Relaxed structures: LaYCo2

In LaYCo2, one Co atom in 14 (site 1 of 2) was replaced by Zn or Ir. All runs used one cell of 28 atoms, in which the atoms and the lattice relaxed.

LaYCo2 (C2), relaxed in r2SCAN:
{"group": "C2", "cell": {"a": 4.129, "b": 10.585, "c": 3.903, "beta": 90.04}, "sites": [["Co", "2a", 0, 0.2945, 0], ["Co", "2b", 0, 0.3997, 0.5], ["La", "2a", 0, 0.0015, 0], ["Y", "2b", 0, 0.7162, 0.5]]}

LaYCo2 (started in C2), relaxed in PBEsol (doubtful: it relaxed to a cell whose proportions differ from the given one's by over 8%):
{"group": "Amm2", "cell": {"a": 3.858, "b": 3.994, "c": 10.45}, "sites": [["Co", "2a", 0, 0, 0.2894], ["Co", "2b", 0.5, 0, 0.4079], ["La", "2a", 0, 0, 0.0007], ["Y", "2b", 0.5, 0, 0.7139]]}

Zn substituting for Co (site 1 of 2) in LaYCo2 (C2), 1 in 14, relaxed in r2SCAN:
28
Lattice="3.8675 -6.0304 -5.5795 3.8675 -6.0304 5.5795 -3.8758 -8.046 0" pbc="T T T"
Y 2.029 -12.045 -3.144
Y 1.83 -8.062 -3.144
Zn 3.867 -6.03 -2.396
Co 3.812 -14.089 -2.276
Co -0.011 -10.137 -2.324
Co 3.871 -9.97 -2.324
Co 0.047 -6.018 -2.276
Co 1.93 -10.053 -1.176
Co -1.924 -10.055 -1.143
Co 5.783 -10.052 -1.143
Co 1.981 -14.076 -0.93
Co 1.878 -6.031 -0.93
La 3.849 -16.142 0.008
La 0.008 -12.089 -0.036
La 3.856 -12.055 -0.046
La 0.003 -8.051 -0.046
La 3.851 -8.018 -0.036
La 0.01 -3.965 0.008
Y 1.935 -14.075 2.42
Y -1.828 -10.068 2.446
Y 5.687 -10.039 2.446
Y 1.924 -6.031 2.42
Y 1.93 -10.053 2.476
Co 0.006 -12.067 3.32
Co 3.853 -8.04 3.32
Co 1.963 -12.069 4.448
Co 1.896 -8.038 4.448
La 3.867 -6.03 5.468

Zn substituting for Co (site 1 of 2) in LaYCo2 (C2), 1 in 14, relaxed in PBEsol (doubtful: it relaxed to a cell whose proportions differ from the given one's by over 8%):
28
Lattice="3.8422 -5.8861 -5.3949 3.8422 -5.8861 5.3949 -3.84 -7.8468 0" pbc="T T T"
Y 2.026 -11.731 -3.088
Y 1.819 -7.888 -3.088
Co 3.811 -13.749 -2.27
Co 0.003 -9.893 -2.286
Co 3.841 -9.726 -2.286
Co 0.033 -5.87 -2.27
Zn 3.842 -5.886 -2.319
Co -1.901 -9.792 -0.966
Co 1.922 -9.81 -0.982
Co 5.745 -9.827 -0.966
Co 1.975 -13.743 -0.867
Co 1.869 -5.876 -0.867
La 3.833 -15.769 -0.011
La 0.024 -11.777 -0.014
La 3.841 -11.759 -0.034
La 0.004 -7.86 -0.034
La 3.821 -7.842 -0.014
La 0.011 -3.85 -0.011
Y 1.943 -13.741 2.3
Y -1.823 -9.845 2.319
Y 1.922 -9.81 2.341
Y 5.667 -9.774 2.319
Y 1.902 -5.878 2.3
Co 0.011 -11.788 3.115
Co 3.834 -7.831 3.115
Co 1.956 -11.776 4.415
Co 1.889 -7.843 4.415
La 3.842 -5.886 5.265

Zn substituting for Co (site 1 of 2) in LaYCo2 (C2), 1 in 14, relaxed in HSE06 (doubtful: it relaxed to a cell whose proportions differ from the given one's by over 8%):
28
Lattice="3.7811 -5.7866 -6.0066 3.7811 -5.7866 6.0066 -3.7846 -7.7177 0" pbc="T T T"
Y 2.033 -11.504 -3.341
Y 1.744 -7.787 -3.341
Zn 3.781 -5.787 -2.644
Co 3.821 -13.499 -2.522
Co -0.043 -5.792 -2.522
Co -0.038 -9.718 -2.414
Co 3.815 -9.573 -2.414
Co 2.013 -13.507 -1.2
Co 1.889 -9.645 -1.167
Co 1.765 -5.784 -1.2
Co -1.895 -9.661 -1.118
Co 5.673 -9.63 -1.118
La 3.779 -15.465 -0.071
La 0.019 -11.643 -0.147
La 3.798 -11.577 -0.084
La -0.02 -7.714 -0.084
La 3.759 -7.648 -0.147
La -0.001 -3.826 -0.071
Y -1.731 -9.719 2.644
Y 5.508 -9.572 2.644
Y 1.858 -13.511 2.688
Y 1.889 -9.645 2.67
Y 1.92 -5.78 2.688
Co 0.033 -11.595 3.582
Co 3.745 -7.695 3.582
Co 1.886 -11.569 4.898
Co 1.891 -7.722 4.898
La 3.781 -5.787 5.924

Ir substituting for Co (site 1 of 2) in LaYCo2 (C2), 1 in 14, relaxed in r2SCAN:
28
Lattice="3.9259 -6.1781 -5.3206 3.9259 -6.1781 5.3206 -3.9219 -8.2348 0" pbc="T T T"
Y 1.973 -16.444 -3.022
Y 1.967 -12.36 -3
Y 1.963 -8.231 -3
Y 1.957 -4.147 -3.022
Ir 3.926 -6.178 -2.314
Co 3.974 -14.405 -2.209
Co -0.044 -6.186 -2.209
Co 0.014 -10.307 -2.129
Co 3.916 -10.284 -2.129
Co -1.953 -10.327 -1.088
Co 5.883 -10.264 -1.088
Co 2.085 -14.414 -0.952
Co 1.965 -10.295 -1.047
Co 1.845 -6.177 -0.952
La 3.932 -16.464 0.004
La -0.003 -12.374 0.038
La 3.924 -12.378 0.022
La 0.006 -8.213 0.022
La 3.933 -8.217 0.038
La -0.002 -4.126 0.004
Y 1.991 -14.423 2.293
Y 1.965 -10.295 2.278
Y 1.938 -6.168 2.293
Co -0.022 -12.325 3.114
Co 3.952 -8.265 3.114
Co 1.931 -12.338 4.208
Co 1.998 -8.253 4.208
La 3.926 -6.178 5.281

Ir substituting for Co (site 1 of 2) in LaYCo2 (C2), 1 in 14, relaxed in PBEsol (doubtful: it relaxed to a cell whose proportions differ from the given one's by over 8%):
28
Lattice="3.8854 -6.0014 -5.2356 3.8854 -6.0014 5.2356 -3.8806 -7.9988 0" pbc="T T T"
Y 1.96 -12.004 -2.99
Y 1.93 -7.997 -2.99
Ir 3.885 -6.001 -2.293
Co 0.008 -10.013 -2.16
Co 3.882 -9.988 -2.16
Co -1.935 -10.026 -0.99
Co 1.945 -10.001 -0.97
Co 5.825 -9.975 -0.99
Co 2.066 -14.001 -0.869
Co 1.824 -6.001 -0.869
La 3.891 -16.005 0.005
La 0.004 -12.018 0.024
La 3.884 -12.014 0.01
La 0.006 -7.987 0.01
La 3.886 -7.983 0.024
La 0 -3.997 0.005
Y 1.968 -14.007 2.234
Y -1.922 -9.981 2.236
Y 1.945 -10.001 2.228
Y 5.812 -10.021 2.236
Y 1.922 -5.995 2.234
Co -0.007 -11.982 3.019
Co 3.844 -12.002 3.015
Co 0.047 -8 3.015
Co 3.897 -8.019 3.019
Co 1.924 -11.983 4.247
Co 1.966 -8.018 4.247
La 3.885 -6.001 5.192
